Cu3Ag2Sn (Amm2)

This crystal was built from Cu3In2Sn (Amm2; itself made from In by substitution) by replacing In by Ag.

Structure relaxed by r2SCAN in the program VASP. Relaxed separately: PBEsol (VASP) and the machine-learned potential PET-OMAD-S.

Computing times, on virtual CPUs of a shared AMD EPYC server
Method | k-points | One run
r2SCAN (VASP) | 10×10×10 | not given
r2SCAN (GPAW) | 10×10×10 | 6.7 min on 8 CPUs
PBEsol (VASP) | 10×10×10 | not given
PET-OMAD-S | n/a | under 1 s on 1 CPU
One run is the wall time to compute the 6-atom cell from scratch, at fixed geometry with those k-points, plus any analysis of its bands, orbitals and charges, which differs between methods.

The density of states is a broadened average over interpolated bands, and can be 20% or more from the value at the Fermi level itself.

Method | Formation energy (eV/atom) | Volume per atom (Å³) | Bulk modulus (GPa) | Density of states at E_F (states/eV per atom)
r2SCAN | 0.090 | 15.27 | n/a | 0.29
PBEsol | 0.040 | 14.89 | n/a | 0.30
PET-OMAD-S | 0.043 | 14.87 | 115 | n/a

It has no band gap in r2SCAN.

At 0 K, PET-OMAD-S finds no imaginary vibration in a supercell of 48 atoms. In r2SCAN it is unstable against its elements.

data_Cu3Ag2Sn
_symmetry_space_group_name_H-M 'Amm2'
_symmetry_Int_Tables_number 38
_cell_length_a 3.984
_cell_length_b 4.004
_cell_length_c 11.485
_cell_angle_alpha 90
_cell_angle_beta 90
_cell_angle_gamma 90
loop_
_atom_site_label
_atom_site_fract_x
_atom_site_fract_y
_atom_site_fract_z
Cu1 0 0 0.9955
Cu2 0.5 0 0.497
Cu3 0.5 0 0.8504
Ag1 0.5 0 0.1548
Ag2 0 0 0.6599
Sn1 0 0 0.3424